Relaxed structures: In2CN

Films of In2CN with (11-20) faces were cut to different thicknesses. Each has the bulk's composition, and bare surfaces. Indices refer to the conventional cell of the ordered crystal (R-3m). On the cubic axes of the simpler crystal in which C and N aren't told apart, (11-20) is of the type {110}. The in-plane lattice was held at the bulk's, and all atoms relaxed.

The (11-20) surface of In2CN (R-3m), 5.0 Å film, relaxed in PBE:
12
Lattice="5.9425 0.0011 0 -1.8805 5.4746 0 0 0 16.3427" pbc="T T F"
In 0.967 1.398 6.559
N -0.94 2.737 6.647
In 3.095 4.078 6.559
C 2.971 0.001 6.678
N 0 0 8.171
In 4.04 1.399 8.171
C 2.031 2.738 8.171
In 0.022 4.076 8.171
C 2.971 0.001 9.665
N -0.94 2.737 9.696
In 0.967 1.398 9.784
In 3.095 4.078 9.784

The (11-20) surface of In2CN (R-3m), 6.7 Å film, relaxed in PBE:
16
Lattice="5.9425 0.0011 0 -1.8805 5.4746 0 0 0 18.014" pbc="T T F"
In 0.97 1.383 6.511
In 3.092 4.093 6.511
C 2.971 0.001 6.553
N -0.94 2.737 6.672
N 0 0 8.075
In 4.019 1.361 8.115
C 2.031 2.738 8.099
In 0.043 4.115 8.115
C 2.971 0.001 9.915
In 0.983 1.378 9.899
N -0.94 2.737 9.939
In 3.079 4.098 9.899
N 0 0 11.342
In 4.032 1.355 11.503
C 2.031 2.738 11.461
In 0.03 4.12 11.503

The (11-20) surface of In2CN (R-3m), 8.4 Å film, relaxed in PBE:
20
Lattice="5.9425 0.0011 0 -1.8805 5.4746 0 0 0 19.6853" pbc="T T F"
In 0.981 1.384 6.55
In 3.081 4.092 6.55
C 2.971 0.001 6.631
N -0.94 2.737 6.655
In 4.03 1.393 8.133
C 2.031 2.738 8.112
In 0.032 4.083 8.133
N 0 0 8.162
C 2.971 0.001 9.843
In 1.011 1.381 9.843
N -0.94 2.737 9.843
In 3.051 4.095 9.843
N 0 0 11.524
In 4.03 1.393 11.553
C 2.031 2.738 11.573
In 0.032 4.083 11.553
N -0.94 2.737 13.031
C 2.971 0.001 13.054
In 0.981 1.384 13.136
In 3.081 4.092 13.136

The (11-20) surface of In2CN (R-3m), 10.0 Å film, relaxed in PBE:
24
Lattice="5.9425 0.0011 0 -1.8805 5.4746 0 0 0 21.3567" pbc="T T F"
In 0.984 1.387 6.507
In 3.078 4.089 6.507
C 2.971 0.001 6.58
N -0.94 2.737 6.671
N 0 0 8.118
In 4.023 1.372 8.119
C 2.031 2.738 8.127
In 0.039 4.104 8.119
C 2.971 0.001 9.819
In 0.988 1.373 9.839
In 3.074 4.103 9.839
N -0.94 2.737 9.902
N 0 0 11.455
In 4.014 1.365 11.517
C 2.031 2.738 11.538
In 0.048 4.11 11.517
C 2.971 0.001 13.23
In 0.979 1.367 13.238
N -0.94 2.737 13.239
In 3.083 4.109 13.238
N 0 0 14.686
In 4.018 1.352 14.849
C 2.031 2.738 14.777
In 0.044 4.124 14.849
